Relaxed structures: Sr2SnO4

In Sr2SnO4, one Sn atom in 4 was replaced by Fe or Ta. All runs used one cell of 28 atoms, in which the atoms and the lattice relaxed.

Sr2SnO4 (P42/ncm), relaxed in B3PW91 (VASP):
{"group": "P4_2/ncm", "origin": 2, "cell": {"a": 5.802, "c": 12.483}, "sites": [["O", "4a", 0.25, 0.75, 0], ["O", "4e", 0.25, 0.25, 0.0277], ["O", "8i", 0.0406, 0.0406, 0.8375], ["Sn", "4d", 0, 0, 0], ["Sr", "8i", 0.0134, 0.0134, 0.3531]]}

Fe substituting for Sn in Sr2SnO4 (P42/ncm), 1 in 4, spin-polarized, relaxed in r2SCAN (our DFT code):
{"group": "C2/m", "cell": {"a": 8.147, "b": 8.012, "c": 12.434, "beta": 90.01}, "sites": [["Fe", "2a", 0, 0, 0], ["O", "4g", 0, 0.2383, 0], ["O", "4h", 0, 0.2494, 0.5], ["O", "4i", 0.0211, 0, 0.1503], ["O", "4i", 0.0283, 0.5, 0.8366], ["O", "4i", 0.248, 0.5, 0.0159], ["O", "4i", 0.2484, 0, 0.4757], ["O", "8j", 0.2498, 0.2172, 0.6649], ["Sn", "2b", 0, 0.5, 0], ["Sn", "4f", 0.25, 0.25, 0.5], ["Sr", "4i", 0.0101, 0.5, 0.3522], ["Sr", "4i", 0.0103, 0, 0.6509], ["Sr", "8j", 0.2496, 0.2424, 0.1407]]}

Fe substituting for Sn in Sr2SnO4 (P42/ncm), 1 in 4, spin-polarized, relaxed in r2SCAN+rVV10 (our DFT code):
{"group": "C2/m", "cell": {"a": 8.105, "b": 7.977, "c": 12.416, "beta": 90.02}, "sites": [["Fe", "2a", 0, 0, 0], ["O", "4g", 0, 0.2386, 0], ["O", "4h", 0, 0.2468, 0.5], ["O", "4i", 0.0194, 0, 0.1507], ["O", "4i", 0.0261, 0.5, 0.8364], ["O", "4i", 0.2489, 0.5, 0.0145], ["O", "4i", 0.249, 0.5, 0.5235], ["O", "8j", 0.2499, 0.2187, 0.6652], ["Sn", "2b", 0, 0.5, 0], ["Sn", "4f", 0.25, 0.25, 0.5], ["Sr", "4i", 0.0087, 0, 0.6511], ["Sr", "4i", 0.0099, 0.5, 0.3522], ["Sr", "8j", 0.2498, 0.2434, 0.1409]]}

Fe substituting for Sn in Sr2SnO4 (P42/ncm), 1 in 4, spin-polarized, relaxed in B3PW91 (VASP):
{"group": "C2/m", "cell": {"a": 8.201, "b": 8.056, "c": 12.402, "beta": 90.08}, "sites": [["Fe", "2a", 0, 0, 0], ["O", "4g", 0, 0.2378, 0], ["O", "4h", 0, 0.2481, 0.5], ["O", "4i", 0.0274, 0, 0.1496], ["O", "4i", 0.0363, 0.5, 0.8369], ["O", "4i", 0.2465, 0.5, 0.021], ["O", "4i", 0.2495, 0, 0.4718], ["O", "8j", 0.25, 0.2884, 0.3354], ["Sn", "2b", 0, 0.5, 0], ["Sn", "4f", 0.25, 0.25, 0.5], ["Sr", "4i", 0.0121, 0.5, 0.3519], ["Sr", "4i", 0.0125, 0, 0.6508], ["Sr", "8j", 0.2494, 0.2398, 0.1406]]}

Fe substituting for Sn in Sr2SnO4 (P42/ncm), 1 in 4, spin-polarized, relaxed in HSE06 (VASP):
{"group": "C2/m", "cell": {"a": 8.164, "b": 8.037, "c": 12.392, "beta": 90.06}, "sites": [["Fe", "2a", 0, 0, 0], ["O", "4g", 0, 0.2388, 0], ["O", "4h", 0, 0.2478, 0.5], ["O", "4i", 0.0254, 0, 0.1499], ["O", "4i", 0.0334, 0.5, 0.837], ["O", "4i", 0.2477, 0.5, 0.0192], ["O", "4i", 0.2498, 0, 0.4735], ["O", "8j", 0.2499, 0.2136, 0.6645], ["Sn", "2b", 0, 0.5, 0], ["Sn", "4f", 0.25, 0.25, 0.5], ["Sr", "4i", 0.0117, 0.5, 0.352], ["Sr", "4i", 0.012, 0, 0.6506], ["Sr", "8j", 0.2497, 0.2406, 0.1405]]}

Ta substituting for Sn in Sr2SnO4 (P42/ncm), 1 in 4, relaxed in r2SCAN (our DFT code) (doubtful):
{"group": "C2/m", "cell": {"a": 8.202, "b": 8.204, "c": 12.545, "beta": 90.12}, "sites": [["O", "4g", 0, 0.2555, 0], ["O", "4h", 0, 0.2518, 0.5], ["O", "4i", 0.039, 0.5, 0.8433], ["O", "4i", 0.0403, 0, 0.161], ["O", "4i", 0.2439, 0.5, 0.0257], ["O", "4i", 0.2491, 0, 0.4733], ["O", "8j", 0.2493, 0.2922, 0.3332], ["Sn", "2a", 0, 0, 0], ["Sn", "4f", 0.25, 0.25, 0.5], ["Sr", "4i", 0.0139, 0.5, 0.355], ["Sr", "4i", 0.0149, 0, 0.6453], ["Sr", "8j", 0.2495, 0.2379, 0.1484], ["Ta", "2b", 0, 0.5, 0]]}

Ta substituting for Sn in Sr2SnO4 (P42/ncm), 1 in 4, relaxed in r2SCAN+rVV10 (our DFT code):
{"group": "C2/m", "cell": {"a": 8.159, "b": 8.158, "c": 12.498, "beta": 90.01}, "sites": [["O", "4g", 0, 0.2517, 0], ["O", "4h", 0, 0.2528, 0.5], ["O", "4i", 0.0348, 0.5, 0.3426], ["O", "4i", 0.0369, 0, 0.6607], ["O", "4i", 0.2468, 0.5, 0.523], ["O", "4i", 0.249, 0, 0.9746], ["O", "8j", 0.2497, 0.2893, 0.8332], ["Sn", "2c", 0, 0, 0.5], ["Sn", "4e", 0.25, 0.25, 0], ["Sr", "4i", 0.013, 0.5, 0.8546], ["Sr", "4i", 0.0132, 0, 0.146], ["Sr", "8j", 0.2498, 0.2611, 0.3529], ["Ta", "2d", 0, 0.5, 0.5]]}

Ta substituting for Sn in Sr2SnO4 (P42/ncm), 1 in 4, relaxed in HSE06 (VASP):
{"group": "C2/m", "cell": {"a": 8.204, "b": 8.206, "c": 12.51, "beta": 90.03}, "sites": [["O", "4g", 0, 0.2536, 0], ["O", "4h", 0, 0.2525, 0.5], ["O", "4i", 0.0376, 0.5, 0.8436], ["O", "4i", 0.0397, 0, 0.1596], ["O", "4i", 0.2458, 0.5, 0.0246], ["O", "4i", 0.2483, 0, 0.4729], ["O", "8j", 0.2497, 0.2929, 0.3332], ["Sn", "2a", 0, 0, 0], ["Sn", "4f", 0.25, 0.25, 0.5], ["Sr", "4i", 0.0151, 0.5, 0.3549], ["Sr", "4i", 0.0158, 0, 0.6459], ["Sr", "8j", 0.2497, 0.2375, 0.1476], ["Ta", "2b", 0, 0.5, 0]]}
